Relaxed structures: Ba2IrO4

In Ba2IrO4, one O atom in 20 (next to 1 Ir) was replaced by N or P. All runs used one cell of 35 atoms, in which the atoms and the lattice relaxed.

N substituting for O (next to 1 Ir) in Ba2IrO4 (I4/mmm), 1 in 20, relaxed in LDA:
{"group": "I4", "cell": {"a": 8.822, "c": 13.108}, "sites": [["Ba", "2a", 0, 0, 0.1578], ["Ba", "2a", 0, 0, 0.4473], ["Ba", "8c", 0.1004, 0.3017, 0.9461], ["Ba", "8c", 0.1026, 0.2993, 0.6534], ["Ir", "2a", 0, 0, 0.8058], ["Ir", "8c", 0.0998, 0.3001, 0.3], ["N", "2a", 0, 0, 0.9492], ["O", "2a", 0, 0, 0.6451], ["O", "4b", 0, 0.5, 0.2998], ["O", "8c", 0.0889, 0.7949, 0.7934], ["O", "8c", 0.099, 0.2971, 0.1448], ["O", "8c", 0.0999, 0.3026, 0.4551], ["O", "8c", 0.1021, 0.7975, 0.306]]}

N substituting for O (next to 1 Ir) in Ba2IrO4 (I4/mmm), 1 in 20, relaxed in r2SCAN:
{"group": "I4", "cell": {"a": 8.977, "c": 13.385}, "sites": [["Ba", "2a", 0, 0, 0.5587], ["Ba", "2a", 0, 0, 0.846], ["Ba", "8c", 0.099, 0.3, 0.0546], ["Ba", "8c", 0.1007, 0.3036, 0.3454], ["Ir", "2a", 0, 0, 0.2065], ["Ir", "8c", 0.0999, 0.3002, 0.7001], ["N", "2a", 0, 0, 0.3462], ["O", "2a", 0, 0, 0.0475], ["O", "4b", 0, 0.5, 0.2004], ["O", "8c", 0.0995, 0.2984, 0.5458], ["O", "8c", 0.0999, 0.3015, 0.8543], ["O", "8c", 0.101, 0.7991, 0.7031], ["O", "8c", 0.1079, 0.8053, 0.1953]]}

P substituting for O (next to 1 Ir) in Ba2IrO4 (I4/mmm), 1 in 20, relaxed in LDA:
{"group": "I4", "cell": {"a": 8.862, "c": 13.354}, "sites": [["Ba", "2a", 0, 0, 0.5773], ["Ba", "2a", 0, 0, 0.8485], ["Ba", "8c", 0.1055, 0.3158, 0.3468], ["Ba", "8c", 0.1074, 0.3005, 0.053], ["Ir", "2a", 0, 0, 0.1993], ["Ir", "8c", 0.1022, 0.3019, 0.6996], ["O", "2a", 0, 0, 0.0374], ["O", "4b", 0, 0.5, 0.201], ["O", "8c", 0.0897, 0.7954, 0.1829], ["O", "8c", 0.0984, 0.2988, 0.5477], ["O", "8c", 0.1014, 0.7978, 0.71], ["O", "8c", 0.104, 0.3043, 0.8527], ["P", "2a", 0, 0, 0.3651]]}

P substituting for O (next to 1 Ir) in Ba2IrO4 (I4/mmm), 1 in 20, relaxed in r2SCAN:
{"group": "I4", "cell": {"a": 9.014, "c": 13.663}, "sites": [["Ba", "2a", 0, 0, 0.576], ["Ba", "2a", 0, 0, 0.8472], ["Ba", "8c", 0.1065, 0.2998, 0.0544], ["Ba", "8c", 0.1066, 0.3164, 0.3456], ["Ir", "2a", 0, 0, 0.2001], ["Ir", "8c", 0.102, 0.3023, 0.6997], ["O", "2a", 0, 0, 0.0385], ["O", "4b", 0, 0.5, 0.201], ["O", "8c", 0.0906, 0.7959, 0.1854], ["O", "8c", 0.0987, 0.3002, 0.5495], ["O", "8c", 0.1017, 0.7983, 0.7072], ["O", "8c", 0.1036, 0.3034, 0.8514], ["P", "2a", 0, 0, 0.3632]]}
